Crystal record: Ba3CaAs2O (P4/mmm)

This crystal was derived from Ba3ZnP2O (P4/mmm; itself made from Ba3ZnN2O by substitution) by replacing Zn by Cd, then replacing Cd by Ca, then replacing P by As.

We optimised the atoms and lattice with plane-wave PBE in VASP, keeping the symmetry. We then ran r2SCAN (VASP) on the result. For comparison we relaxed it with the machine-learned potential MACE-MPA-0.

Computing times, on virtual CPUs of a shared server
Method | k-points | One run
PBE (VASP) | 9×9×4 | 3.6 min on 2 CPUs
r2SCAN (VASP) | 9×9×4 | 9.4 min on 2 CPUs
MACE-MPA-0 | n/a | under 1 s on 1 CPU
One run is the wall time to compute the 7-atom cell from scratch, at fixed geometry with those k-points, plus any analysis of its bands, orbitals and charges, which differs between methods.

A machine-learned potential finds that this structure, once disturbed, distorts and gains at least 138 meV per atom. The density of states is a broadened average over interpolated bands, and can be 20% or more from the value at the Fermi level itself.

The crystal is tetragonal (P4/mmm). Its primitive cell in fractional coordinates:
a, b, c = 4.632, 4.632, 11.937 Å; α, β, γ = 90°, 90°, 90°
O 0 0 0.5
As 0.5 0.5 0.7684
As 0.5 0.5 0.2316
Ca 0.5 0.5 0
Ba 0 0 0.2827
Ba 0 0 0.7173
Ba 0.5 0.5 0.5

Formation energy (eV/atom): PBE gives −1.287, MACE-MPA-0 gives −1.320
Volume per atom (Å³): PBE gives 36.59, MACE-MPA-0 gives 36.75
Bulk modulus (GPa): MACE-MPA-0 gives 28
Density of states at E_F (states/eV per atom): PBE gives 0.21, r2SCAN gives 0.12

It has no band gap in PBE.

At 0 K, MACE-MPA-0 finds it unstable, with imaginary vibration at the zone centre (down to 103i cm⁻¹).